Relaxed structures: Mg2CaCl6

In a sheet of Mg2CaCl6, a fraction x of the Ca atoms was replaced by Zn. Every composition used one cell of 18 atoms with 2 of these sites, and the atoms and the in-plane lattice relaxed.

A sheet of Mg2CaCl6, relaxed in r2SCAN (VASP):
18
Lattice="10.0411 0.0011 0 -1.4121 7.3946 0 0 0 15.8254" pbc="T T F"
Cl 0.939 2.095 6.485
Cl 7.011 3.255 6.526
Cl 0.233 5.793 6.485
Cl 6.305 6.952 6.526
Cl 4.318 0.824 6.573
Cl 3.612 4.522 6.573
Ca 0 0 7.913
Mg 6.378 1.218 7.903
Mg 2.957 2.481 7.923
Ca -0.706 3.697 7.913
Mg 5.672 4.915 7.903
Mg 2.251 6.178 7.923
Cl 2.324 0.444 9.299
Cl 8.396 1.603 9.34
Cl 5.017 2.874 9.253
Cl 1.618 4.141 9.299
Cl 7.69 5.3 9.34
Cl 4.311 6.571 9.253

A sheet of Mg4CaZnCl12, relaxed in r2SCAN (VASP):
18
Lattice="9.7524 -0.0146 0 -1.383 7.2502 0 0 0 15.8466" pbc="T T F"
Cl 0.811 1.885 6.533
Cl 6.803 3.184 6.511
Cl 0.053 5.796 6.529
Cl 4.197 0.791 6.576
Cl 3.462 4.43 6.569
Cl 6.301 6.839 6.553
Zn 0 0 7.923
Mg 6.26 1.171 7.91
Mg 2.835 2.393 7.941
Ca -0.691 3.625 7.923
Mg 5.535 4.842 7.906
Mg 2.11 6.065 7.937
Cl 2.068 0.396 9.293
Cl 8.317 1.44 9.318
Cl 4.908 2.806 9.278
Cl 1.567 4.052 9.336
Cl 7.558 5.35 9.313
Cl 4.173 6.445 9.271

A sheet of Mg4CaZnCl12, relaxed in PBEsol (GPAW):
18
Lattice="9.6883 -0.0153 0 -1.3745 7.2057 0 0 0 15.8466" pbc="T T F"
Cl 0.796 1.87 6.532
Cl 6.765 3.165 6.508
Cl 0.04 5.759 6.527
Cl 4.17 0.785 6.565
Cl 3.437 4.402 6.56
Cl 6.273 6.799 6.554
Zn 0 0 7.923
Mg 6.223 1.163 7.912
Mg 2.813 2.377 7.938
Ca -0.687 3.603 7.923
Mg 5.501 4.813 7.909
Mg 2.09 6.027 7.934
Cl 2.041 0.391 9.293
Cl 8.274 1.431 9.32
Cl 4.877 2.788 9.286
Cl 1.549 4.025 9.339
Cl 7.518 5.321 9.315
Cl 4.143 6.405 9.282

A sheet of Mg2ZnCl6, relaxed in r2SCAN (VASP):
18
Lattice="9.5176 -0.0155 0 -1.3506 7.0724 0 0 0 15.7982" pbc="T T F"
Cl 4.079 0.779 6.526
Cl 0.655 1.957 6.535
Cl 6.827 3.136 6.532
Cl 3.404 4.315 6.526
Cl -0.021 5.494 6.535
Cl 6.152 6.673 6.532
Zn 0 0 7.899
Mg 6.133 1.171 7.902
Mg 2.709 2.35 7.897
Zn -0.675 3.536 7.899
Mg 5.458 4.707 7.902
Mg 2.033 5.886 7.897
Cl 2.015 0.384 9.266
Cl 8.188 1.563 9.264
Cl 4.763 2.742 9.272
Cl 1.34 3.921 9.266
Cl 7.512 5.099 9.264
Cl 4.088 6.278 9.272

A sheet of Mg2ZnCl6, relaxed in PBEsol (GPAW):
18
Lattice="9.462 -0.015 0 -1.3424 7.0305 0 0 0 15.7982" pbc="T T F"
Cl 4.055 0.774 6.516
Cl 0.64 1.944 6.536
Cl 6.797 3.12 6.526
Cl 3.384 4.29 6.516
Cl -0.031 5.459 6.536
Cl 6.126 6.635 6.526
Zn 0 0 7.899
Mg 6.101 1.165 7.9
Mg 2.69 2.335 7.898
Zn -0.671 3.515 7.899
Mg 5.429 4.68 7.9
Mg 2.019 5.851 7.898
Cl 1.993 0.381 9.272
Cl 8.15 1.556 9.262
Cl 4.735 2.726 9.282
Cl 1.322 3.896 9.272
Cl 7.479 5.071 9.262
Cl 4.064 6.241 9.282
